Relaxed structures: Ba3ScBi2O9

In Ba3ScBi2O9, one Bi atom in 4 was replaced by Ge, In or Sb. All runs used one cell of 30 atoms, in which the atoms and the lattice relaxed.

Ba3ScBi2O9 (P-3m1), relaxed in HSE06:
{"group": "P-3m1", "cell": {"a": 5.993, "c": 7.355}, "sites": [["Ba", "1a", 0, 0, 0], ["Ba", "2d", "1/3", "2/3", 0.6627], ["Bi", "2d", "1/3", "2/3", 0.1756], ["O", "3e", 0, 0.5, 0], ["O", "6i", 0.1658, 0.3316, 0.3357], ["Sc", "1b", 0, 0, 0.5]]}

Ge substituting for Bi in Ba3ScBi2O9 (P-3m1), 1 in 4, relaxed in r2SCAN:
30
Lattice="5.9013 0 0 -2.9507 5.1107 0 0 0 14.5141" pbc="T T T"
Ba 0 0 0.049
O 2.951 0.003 0.015
O 1.478 2.554 0.015
O 4.423 2.554 0.015
Bi 2.951 1.704 1.332
O 1.448 0.836 2.513
O 4.454 0.836 2.513
O 2.951 3.439 2.513
Ba 0 3.407 2.574
Sc 0 0 3.783
Ba 2.951 1.704 4.89
O 0 1.803 4.943
O -1.389 4.209 4.943
O 1.389 4.209 4.943
Ge 0 3.407 5.928
Ba 0 0 7.199
O -1.391 2.604 7.185
O 1.391 2.604 7.185
O 0 5.013 7.185
Bi 2.951 1.704 8.381
O 1.482 0.856 9.609
O 4.419 0.856 9.609
Ba 0 3.407 9.557
O 2.951 3.399 9.609
Sc 0 0 10.824
O 0 1.682 12.045
Ba 2.951 1.704 12.01
O -1.494 4.27 12.045
O 1.494 4.27 12.045
Bi 0 3.407 13.227

Ge substituting for Bi in Ba3ScBi2O9 (P-3m1), 1 in 4, relaxed in PBEsol:
30
Lattice="5.8756 0 0 -2.9378 5.0884 0 0 0 14.4536" pbc="T T T"
O 2.938 0.004 0.015
O 1.473 2.542 0.015
O 4.403 2.542 0.015
Ba 0 0 0.054
Bi 2.938 1.696 1.331
O 1.435 0.829 2.505
O 4.44 0.829 2.505
O 2.938 3.431 2.505
Ba 0 3.392 2.574
Sc 0 0 3.774
Ba 2.938 1.696 4.869
O 0 1.785 4.911
O -1.392 4.196 4.911
O 1.392 4.196 4.911
Ge 0 3.392 5.907
Ba 0 0 7.17
O -1.377 2.597 7.152
O 1.377 2.597 7.152
O 0 4.982 7.152
Bi 2.938 1.696 8.347
Ba 0 3.392 9.514
O 1.469 0.848 9.578
O 4.407 0.848 9.578
O 2.938 3.392 9.578
Sc 0 0 10.778
O 0 1.668 11.993
Ba 2.938 1.696 11.953
O -1.493 4.254 11.993
O 1.493 4.254 11.993
Bi 0 3.392 13.169

Ge substituting for Bi in Ba3ScBi2O9 (P-3m1), 1 in 4, relaxed in HSE06:
30
Lattice="5.8829 0 0 -2.9415 5.0948 0 0 0 14.4743" pbc="T T T"
Ba 0 0 0.044
O 2.941 0.002 0.014
O 1.472 2.546 0.014
O 4.411 2.546 0.014
Bi 2.941 1.698 1.325
O 1.449 0.837 2.513
O 4.434 0.837 2.513
O 2.941 3.422 2.513
Ba 0 3.397 2.567
Sc 0 0 3.76
Ba 2.941 1.698 4.878
O 0 1.798 4.943
O -1.384 4.196 4.943
O 1.384 4.196 4.943
Ge 0 3.397 5.908
Ba 0 0 7.176
O -1.404 2.586 7.176
O 1.404 2.586 7.176
O 0 5.018 7.176
Bi 2.941 1.698 8.363
Ba 0 3.397 9.528
O 1.484 0.857 9.569
O 4.399 0.857 9.569
O 2.941 3.381 9.569
Sc 0 0 10.795
O 0 1.682 12.004
Ba 2.941 1.698 11.978
O -1.485 4.254 12.004
O 1.485 4.254 12.004
Bi 0 3.397 13.188

In substituting for Bi in Ba3ScBi2O9 (P-3m1), 1 in 4, relaxed in r2SCAN:
30
Lattice="5.9541 0 0 -2.9771 5.1564 0 0 0 14.6389" pbc="T T T"
Ba 0 0 0.038
Bi 2.977 1.719 1.278
O 1.479 0.854 2.37
O 4.475 0.854 2.37
O 2.977 3.449 2.37
Ba 0 3.438 2.633
Sc 0 0 3.753
O 0 1.691 4.846
O -1.513 4.311 4.846
O 1.513 4.311 4.846
Ba 2.977 1.719 4.936
In 0 3.438 6.044
Ba 0 0 7.191
O 2.977 0.011 7.38
O 1.498 2.573 7.38
O 4.456 2.573 7.38
Bi 2.977 1.719 8.569
Ba 0 3.438 9.671
O 1.5 0.866 9.814
O 4.454 0.866 9.814
O 2.977 3.424 9.814
Sc 0 0 10.938
Ba 2.977 1.719 12.132
O 0 1.711 12.22
O -1.496 4.301 12.22
O 1.496 4.301 12.22
Bi 0 3.438 13.349
O 2.977 0.01 14.601
O 1.497 2.573 14.601
O 4.457 2.573 14.601

In substituting for Bi in Ba3ScBi2O9 (P-3m1), 1 in 4, relaxed in PBEsol:
30
Lattice="5.9286 0 0 -2.9643 5.1344 0 0 0 14.5818" pbc="T T T"
Ba 0 0 0.037
Bi 2.964 1.711 1.28
O 1.462 0.844 2.373
O 4.466 0.844 2.373
O 2.964 3.446 2.373
Ba 0 3.423 2.631
Sc 0 0 3.729
O 0 1.68 4.824
O -1.509 4.294 4.824
O 1.509 4.294 4.824
Ba 2.964 1.711 4.921
In 0 3.423 6.016
Ba 0 0 7.152
O 2.964 0.005 7.346
O 1.487 2.565 7.346
O 4.442 2.565 7.346
Bi 2.964 1.711 8.54
Ba 0 3.423 9.628
O 1.49 0.86 9.782
O 4.439 0.86 9.782
O 2.964 3.414 9.782
Sc 0 0 10.898
Ba 2.964 1.711 12.083
O 0 1.693 12.165
O -1.498 4.288 12.165
O 1.498 4.288 12.165
Bi 0 3.423 13.291
O 2.964 0.012 14.544
O 1.493 2.561 14.544
O 4.436 2.561 14.544

In substituting for Bi in Ba3ScBi2O9 (P-3m1), 1 in 4, relaxed in HSE06:
30
Lattice="5.9336 0 0 -2.9668 5.1386 0 0 0 14.5969" pbc="T T T"
Ba 0 0 0.041
Bi 2.967 1.713 1.264
O 1.48 0.854 2.345
O 4.454 0.854 2.345
O 2.967 3.43 2.345
Ba 0 3.426 2.64
Sc 0 0 3.738
O 0 1.685 4.829
O -1.507 4.296 4.829
O 1.507 4.296 4.829
Ba 2.967 1.713 4.928
In 0 3.426 6.027
Ba 0 0 7.159
O 2.967 0.018 7.371
O 1.499 2.56 7.371
O 4.435 2.56 7.371
Bi 2.967 1.713 8.552
Ba 0 3.426 9.636
O 1.501 0.867 9.789
O 4.433 0.867 9.789
O 2.967 3.405 9.789
Sc 0 0 10.91
Ba 2.967 1.713 12.094
O 0 1.712 12.195
O -1.484 4.283 12.195
O 1.484 4.283 12.195
Bi 0 3.426 13.313
O 2.967 0.011 14.553
O 1.493 2.564 14.553
O 4.441 2.564 14.553

Sb substituting for Bi in Ba3ScBi2O9 (P-3m1), 1 in 4, relaxed in r2SCAN:
30
Lattice="5.9777 0 0 -2.9888 5.1768 0 0 0 14.6732" pbc="T T T"
Ba 0 0 0.009
O -1.493 2.589 0.033
O 1.493 2.589 0.033
O 0 5.175 0.033
Bi 2.989 1.726 1.324
O 1.476 0.852 2.503
O 4.502 0.852 2.503
Ba 0 3.451 2.504
O 2.989 3.473 2.503
Sc 0 0 3.727
Ba 2.989 1.726 4.912
O 0 1.787 4.901
O -1.441 4.283 4.901
O 1.441 4.283 4.901
Sb 0 3.451 6.021
O -1.395 2.646 7.206
O 1.395 2.646 7.206
O 0 5.062 7.206
Ba 0 0 7.345
Bi 2.989 1.726 8.571
O 1.466 0.846 9.795
O 4.512 0.846 9.795
Ba 0 3.451 9.755
O 2.989 3.484 9.795
Sc 0 0 10.988
O 0 1.708 12.237
Ba 2.989 1.726 12.17
O -1.51 4.323 12.237
O 1.51 4.323 12.237
Bi 0 3.451 13.396

Sb substituting for Bi in Ba3ScBi2O9 (P-3m1), 1 in 4, relaxed in PBEsol:
30
Lattice="5.9504 0 0 -2.9752 5.1532 0 0 0 14.6088" pbc="T T T"
Ba 0 0 0.007
O -1.486 2.578 0.03
O 1.486 2.578 0.03
O 0 5.151 0.03
Bi 2.975 1.718 1.322
O 1.464 0.845 2.513
O 4.487 0.845 2.513
Ba 0 3.435 2.493
O 2.975 3.463 2.513
Sc 0 0 3.71
Ba 2.975 1.718 4.876
O 0 1.769 4.887
O -1.443 4.269 4.887
O 1.443 4.269 4.887
Sb 0 3.435 5.997
O -1.401 2.627 7.196
O 1.401 2.627 7.196
O 0 5.053 7.196
Ba 0 0 7.318
Bi 2.975 1.718 8.529
O 1.456 0.841 9.737
O 4.494 0.841 9.737
Ba 0 3.435 9.722
O 2.975 3.472 9.737
Sc 0 0 10.939
Ba 2.975 1.718 12.115
O 0 1.691 12.156
O -1.51 4.307 12.156
O 1.51 4.307 12.156
Bi 0 3.435 13.328

Sb substituting for Bi in Ba3ScBi2O9 (P-3m1), 1 in 4, relaxed in HSE06:
30
Lattice="5.9551 0 0 -2.9775 5.1573 0 0 0 14.7099" pbc="T T T"
Ba 0 0 0.02
O 2.978 0 0.057
O -1.489 2.579 0.057
O 1.489 2.579 0.057
Bi 2.978 1.719 1.32
O 1.481 0.855 2.428
O 4.474 0.855 2.428
O 2.978 3.447 2.428
Ba 0 3.438 2.53
Sc 0 0 3.724
O 0 1.78 4.827
O -1.436 4.267 4.827
O 1.436 4.267 4.827
Ba 2.978 1.719 4.981
Sb 0 3.438 5.995
O -1.388 2.637 7.124
O 1.388 2.637 7.124
O 0 5.041 7.124
Ba 0 0 7.33
Bi 2.978 1.719 8.64
Ba 0 3.438 9.763
O 1.458 0.842 9.93
O 4.497 0.842 9.93
O 2.978 3.473 9.93
Sc 0 0 11.04
Ba 2.978 1.719 12.18
O 0 1.719 12.377
O -1.489 4.298 12.377
O 1.489 4.298 12.377
Bi 0 3.438 13.474
